Relaxed structures: Ga2CS

A uniaxial stress strained Ga2CS along [0001]. Positive strain is tensile. Indices refer to the conventional cell of the ordered crystal (R3m). The atoms and the rest of the lattice relaxed, so that the only stress is the imposed one.

Ga2CS (R3m), relaxed in PBE (VASP):
{"group": "R3m", "cell": {"a": 3.511, "c": 18.648}, "sites": [["C", "3a", 0, 0, 0.3735], ["Ga", "3a", 0, 0, 0.0215], ["Ga", "3a", 0, 0, 0.4789], ["S", "3a", 0, 0, 0.8761]]}

Ga2CS (R3m), relaxed in MS2 (GPAW):
{"group": "R3m", "cell": {"a": 3.509, "c": 18.435}, "sites": [["C", "3a", 0, 0, 0.3723], ["Ga", "3a", 0, 0, 0.0205], ["Ga", "3a", 0, 0, 0.4795], ["S", "3a", 0, 0, 0.8776]]}

Ga2CS (R3m), -2% uniaxial strain along [0001], relaxed in PBE (VASP):
{"group": "R3m", "cell": {"a": 3.52, "c": 18.274}, "sites": [["C", "3a", 0, 0, 0.6273], ["Ga", "3a", 0, 0, 0.5204], ["Ga", "3a", 0, 0, 0.9796], ["S", "3a", 0, 0, 0.1227]]}

Ga2CS (R3m), -2% uniaxial strain along [0001], relaxed in MS2 (GPAW):
{"group": "R3m", "cell": {"a": 3.52, "c": 18.066}, "sites": [["C", "3a", 0, 0, 0.6285], ["Ga", "3a", 0, 0, 0.5198], ["Ga", "3a", 0, 0, 0.9802], ["S", "3a", 0, 0, 0.1215]]}

Ga2CS (R3m), -1% uniaxial strain along [0001], relaxed in PBE (VASP):
{"group": "R3m", "cell": {"a": 3.515, "c": 18.46}, "sites": [["C", "3a", 0, 0, 0.6269], ["Ga", "3a", 0, 0, 0.5208], ["Ga", "3a", 0, 0, 0.9791], ["S", "3a", 0, 0, 0.1232]]}

Ga2CS (R3m), -1% uniaxial strain along [0001], relaxed in MS2 (GPAW):
{"group": "R3m", "cell": {"a": 3.514, "c": 18.251}, "sites": [["C", "3a", 0, 0, 0.6281], ["Ga", "3a", 0, 0, 0.5201], ["Ga", "3a", 0, 0, 0.9799], ["S", "3a", 0, 0, 0.1219]]}

Ga2CS (R3m), +1% uniaxial strain along [0001], relaxed in PBE (VASP):
{"group": "R3m", "cell": {"a": 3.508, "c": 18.833}, "sites": [["C", "3a", 0, 0, 0.3738], ["Ga", "3a", 0, 0, 0.0222], ["Ga", "3a", 0, 0, 0.4786], ["S", "3a", 0, 0, 0.8753]]}

Ga2CS (R3m), +1% uniaxial strain along [0001], relaxed in MS2 (GPAW):
{"group": "R3m", "cell": {"a": 3.505, "c": 18.619}, "sites": [["C", "3a", 0, 0, 0.3727], ["Ga", "3a", 0, 0, 0.021], ["Ga", "3a", 0, 0, 0.4792], ["S", "3a", 0, 0, 0.877]]}

Ga2CS (R3m), +2% uniaxial strain along [0001], relaxed in PBE (VASP):
{"group": "R3m", "cell": {"a": 3.505, "c": 19.02}, "sites": [["C", "3a", 0, 0, 0.3742], ["Ga", "3a", 0, 0, 0.023], ["Ga", "3a", 0, 0, 0.4783], ["S", "3a", 0, 0, 0.8745]]}

Ga2CS (R3m), +2% uniaxial strain along [0001], relaxed in MS2 (GPAW):
{"group": "R3m", "cell": {"a": 3.501, "c": 18.804}, "sites": [["C", "3a", 0, 0, 0.3731], ["Ga", "3a", 0, 0, 0.0217], ["Ga", "3a", 0, 0, 0.4789], ["S", "3a", 0, 0, 0.8763]]}

Ga2CS (R3m), +2% uniaxial strain along [0001], other dimensions held, relaxed in PBE (VASP):
{"group": "R3m", "cell": {"a": 3.511, "c": 19.02}, "sites": [["C", "3a", 0, 0, 0.3742], ["Ga", "3a", 0, 0, 0.0231], ["Ga", "3a", 0, 0, 0.4783], ["S", "3a", 0, 0, 0.8744]]}

Ga2CS (R3m), +2% uniaxial strain along [0001], other dimensions held, relaxed in MS2 (GPAW):
{"group": "R3m", "cell": {"a": 3.509, "c": 18.804}, "sites": [["C", "3a", 0, 0, 0.6269], ["Ga", "3a", 0, 0, 0.521], ["Ga", "3a", 0, 0, 0.9783], ["S", "3a", 0, 0, 0.1238]]}
